Trigonal CsSrTlI6 from first principles

This crystal was built from CsSrInCl6 (P312) by replacing Cl by I, then replacing In by Tl.

We optimised the atoms and lattice with plane-wave r2SCAN in our DFT code, keeping the symmetry. We then ran the hybrid HSE06 (our DFT code) and TASK (VASP) on the result. For comparison we relaxed it with PBEsol (our DFT code).

Computing times, on virtual CPUs of a shared AMD EPYC server
Method | k-points | One run
r2SCAN (our DFT code) | 4×4×3 | 96 s on 1 CPU
PBEsol (our DFT code) | 4×4×3 | 45 s on 1 CPU
TASK (VASP) | 4×4×3 | not given
rSCAN (GPAW) | 4×4×3 | not given
M05 (VASP) | 2×2×2 | not given
HSE06 (our DFT code) | 2×2×2 | 62 s on 1 CPU
One run is the wall time to compute the 9-atom cell from scratch, at fixed geometry with those k-points, plus any analysis of its bands, orbitals and charges, which differs between methods.

Spin-orbit coupling is left out of the properties listed below, though the crystal holds I and Tl. The formation energy's elemental references include the I2 molecule. TASK is a meta-GGA for band gaps, whose exchange depends strongly on the kinetic energy density, with LDA correlation.

Trigonal, P312 (No. 149), with a = 8.167 Å, c = 8.465 Å
I 6l (0.6445, 0.0240, 0.288)
Sr 1d (1/3, 2/3, 1/2)
Tl 1f (2/3, 1/3, 1/2)
Cs 1a (0, 0, 0)

Cs has 6 I at 3.87 Å; Sr has 6 I at 3.28 Å; Tl has 6 I at 3.03 Å.

At 0 K, r2SCAN finds a vibration that is very soft or unstable.

Property | Method and value
Band gap (eV) | r2SCAN gives 1.27, HSE06 gives 1.79, PBEsol gives 1.05, TASK gives 1.54
Formation energy (eV/atom) | r2SCAN gives −1.328, PBEsol gives −1.192
Volume per atom (Å³) | r2SCAN gives 54.34, PBEsol gives 51.81
Bulk modulus (GPa) | PBEsol gives 7
Harmonic-mean electron mass (m_e) | r2SCAN gives 0.876, PBEsol gives 0.660, TASK gives 1.585
Long-wavelength refractive index | r2SCAN gives 1.88

In r2SCAN the gap is nearly direct; the valence edge is mainly I p; the conduction edge is mainly I p and Tl s. M05 typically makes a semiconductor's gap 0.8 eV too wide. The hybrid M05 in the program VASP disagrees on the band gap, giving 2.90 eV. Local-orbital PBEsol in the program SIESTA disagrees on the volume per atom, giving 47.37 Å³. The machine-learned potential PET-OMAD-S has no result, as its relaxation didn't settle in 90 steps.